Relaxed structures: KNaBeGeCl6

Biaxial strain was applied to KNaBeGeCl6 in the (0001) plane. Positive strain is tensile. Indices refer to the conventional cell of the ordered crystal (R3). The atoms and the rest of the lattice relaxed, so that the only stress is the imposed one.

KNaBeGeCl6 (R3), relaxed in HSE06 (VASP):
{"group": "R3", "cell": {"a": 6.815, "c": 21.953}, "sites": [["Be", "3a", 0, 0, 0.2476], ["Cl", "9b", 0.04, 0.6758, 0.3971], ["Cl", "9b", 0.0746, 0.3664, 0.9112], ["Ge", "3a", 0, 0, 0.7835], ["K", "3a", 0, 0, 0.4974], ["Na", "3a", 0, 0, 0.9955]]}

KNaBeGeCl6 (R3), -2% biaxial strain in the (0001) plane, relaxed in HSE06 (VASP):
{"group": "R3", "cell": {"a": 6.68, "c": 22.612}, "sites": [["Be", "3a", 0, 0, 0.2486], ["Cl", "9b", 0.0367, 0.6782, 0.3969], ["Cl", "9b", 0.0676, 0.3623, 0.9121], ["Ge", "3a", 0, 0, 0.7817], ["K", "3a", 0, 0, 0.4969], ["Na", "3a", 0, 0, 0.9947]]}

KNaBeGeCl6 (R3), -2% biaxial strain in the (0001) plane, relaxed in PBEsol (GPAW):
{"group": "R3", "cell": {"a": 6.64, "c": 21.104}, "sites": [["Be", "3a", 0, 0, 0.2471], ["Cl", "9b", 0.0419, 0.693, 0.3959], ["Cl", "9b", 0.0776, 0.3516, 0.9089], ["Ge", "3a", 0, 0, 0.7859], ["K", "3a", 0, 0, 0.501], ["Na", "3a", 0, 0, 0.0006]]}

KNaBeGeCl6 (R3), -2% biaxial strain in the (0001) plane, relaxed in r2SCAN (VASP):
{"group": "R3", "cell": {"a": 6.618, "c": 21.925}, "sites": [["Be", "3a", 0, 0, 0.7502], ["Cl", "9b", 0.0124, 0.7009, 0.271], ["Cl", "9b", 0.0262, 0.397, 0.4205], ["Ge", "3a", 0, 0, 0.2174], ["K", "3a", 0, 0, 0.5033], ["Na", "3a", 0, 0, 0.0055]]}

KNaBeGeCl6 (R3), -1% biaxial strain in the (0001) plane, relaxed in HSE06 (VASP):
{"group": "R3", "cell": {"a": 6.748, "c": 22.273}, "sites": [["Be", "3a", 0, 0, 0.2482], ["Cl", "9b", 0.0385, 0.6772, 0.397], ["Cl", "9b", 0.0713, 0.3643, 0.9117], ["Ge", "3a", 0, 0, 0.7826], ["K", "3a", 0, 0, 0.4972], ["Na", "3a", 0, 0, 0.9951]]}

KNaBeGeCl6 (R3), -1% biaxial strain in the (0001) plane, relaxed in PBEsol (GPAW):
{"group": "R3", "cell": {"a": 6.708, "c": 20.771}, "sites": [["Be", "3a", 0, 0, 0.7534], ["Cl", "9b", 0.0182, 0.6414, 0.9375], ["Cl", "9b", 0.0208, 0.414, 0.4248], ["Ge", "3a", 0, 0, 0.2133], ["K", "3a", 0, 0, 0.4985], ["Na", "3a", 0, 0, 0.9989]]}

KNaBeGeCl6 (R3), -1% biaxial strain in the (0001) plane, relaxed in r2SCAN (VASP):
{"group": "R3", "cell": {"a": 6.685, "c": 21.582}, "sites": [["Be", "3a", 0, 0, 0.7507], ["Cl", "9b", 0.0122, 0.7027, 0.271], ["Cl", "9b", 0.0274, 0.402, 0.4211], ["Ge", "3a", 0, 0, 0.2168], ["K", "3a", 0, 0, 0.5025], ["Na", "3a", 0, 0, 0.0048]]}

KNaBeGeCl6 (R3), +1% biaxial strain in the (0001) plane, relaxed in HSE06 (VASP):
{"group": "R3", "cell": {"a": 6.884, "c": 21.633}, "sites": [["Be", "3a", 0, 0, 0.247], ["Cl", "9b", 0.0414, 0.6741, 0.3973], ["Cl", "9b", 0.0775, 0.369, 0.9108], ["Ge", "3a", 0, 0, 0.7845], ["K", "3a", 0, 0, 0.4974], ["Na", "3a", 0, 0, 0.996]]}

KNaBeGeCl6 (R3), +1% biaxial strain in the (0001) plane, relaxed in PBEsol (GPAW):
{"group": "R3", "cell": {"a": 6.843, "c": 20.179}, "sites": [["Be", "3a", 0, 0, 0.2456], ["Cl", "9b", 0.0451, 0.6863, 0.3961], ["Cl", "9b", 0.0833, 0.3606, 0.9081], ["Ge", "3a", 0, 0, 0.7886], ["K", "3a", 0, 0, 0.501], ["Na", "3a", 0, 0, 0.0012]]}

KNaBeGeCl6 (R3), +1% biaxial strain in the (0001) plane, relaxed in r2SCAN (VASP):
{"group": "R3", "cell": {"a": 6.82, "c": 20.953}, "sites": [["Be", "3a", 0, 0, 0.7521], ["Cl", "9b", 0.0093, 0.7056, 0.2707], ["Cl", "9b", 0.0316, 0.4091, 0.4221], ["Ge", "3a", 0, 0, 0.2149], ["K", "3a", 0, 0, 0.5018], ["Na", "3a", 0, 0, 0.004]]}

KNaBeGeCl6 (R3), +2% biaxial strain in the (0001) plane, relaxed in HSE06 (VASP):
{"group": "R3", "cell": {"a": 6.953, "c": 21.337}, "sites": [["Be", "3a", 0, 0, 0.2465], ["Cl", "9b", 0.0428, 0.6721, 0.3974], ["Cl", "9b", 0.0797, 0.3717, 0.9105], ["Ge", "3a", 0, 0, 0.7853], ["K", "3a", 0, 0, 0.4973], ["Na", "3a", 0, 0, 0.9961]]}

KNaBeGeCl6 (R3), +2% biaxial strain in the (0001) plane, relaxed in PBEsol (GPAW):
{"group": "R3", "cell": {"a": 6.911, "c": 19.891}, "sites": [["Be", "3a", 0, 0, 0.2451], ["Cl", "9b", 0.046, 0.6834, 0.3962], ["Cl", "9b", 0.084, 0.3642, 0.908], ["Ge", "3a", 0, 0, 0.7895], ["K", "3a", 0, 0, 0.5006], ["Na", "3a", 0, 0, 0.0012]]}

KNaBeGeCl6 (R3), +2% biaxial strain in the (0001) plane, relaxed in r2SCAN (VASP):
{"group": "R3", "cell": {"a": 6.888, "c": 20.644}, "sites": [["Be", "3a", 0, 0, 0.2474], ["Cl", "9b", 0.0404, 0.6742, 0.3961], ["Cl", "9b", 0.078, 0.3677, 0.9109], ["Ge", "3a", 0, 0, 0.7861], ["K", "3a", 0, 0, 0.4982], ["Na", "3a", 0, 0, 0.9962]]}

KNaBeGeCl6 (R3), +2% biaxial strain in the (0001) plane, other dimensions held, relaxed in HSE06 (VASP):
{"group": "R3", "cell": {"a": 6.953, "c": 21.937}, "sites": [["Be", "3a", 0, 0, 0.2467], ["Cl", "9b", 0.0426, 0.6719, 0.3978], ["Cl", "9b", 0.0794, 0.3717, 0.9108], ["Ge", "3a", 0, 0, 0.784], ["K", "3a", 0, 0, 0.4969], ["Na", "3a", 0, 0, 0.9956]]}

KNaBeGeCl6 (R3), +2% biaxial strain in the (0001) plane, other dimensions held, relaxed in PBEsol (GPAW):
{"group": "R3", "cell": {"a": 6.911, "c": 20.463}, "sites": [["Be", "3a", 0, 0, 0.2449], ["Cl", "9b", 0.0451, 0.682, 0.3971], ["Cl", "9b", 0.084, 0.3639, 0.908], ["Ge", "3a", 0, 0, 0.7884], ["K", "3a", 0, 0, 0.4998], ["Na", "3a", 0, 0, 0.0004]]}

KNaBeGeCl6 (R3), +2% biaxial strain in the (0001) plane, other dimensions held, relaxed in r2SCAN (VASP):
{"group": "R3", "cell": {"a": 6.888, "c": 21.245}, "sites": [["Be", "3a", 0, 0, 0.2476], ["Cl", "9b", 0.0402, 0.6741, 0.3965], ["Cl", "9b", 0.0782, 0.3672, 0.9112], ["Ge", "3a", 0, 0, 0.7847], ["K", "3a", 0, 0, 0.4979], ["Na", "3a", 0, 0, 0.9958]]}
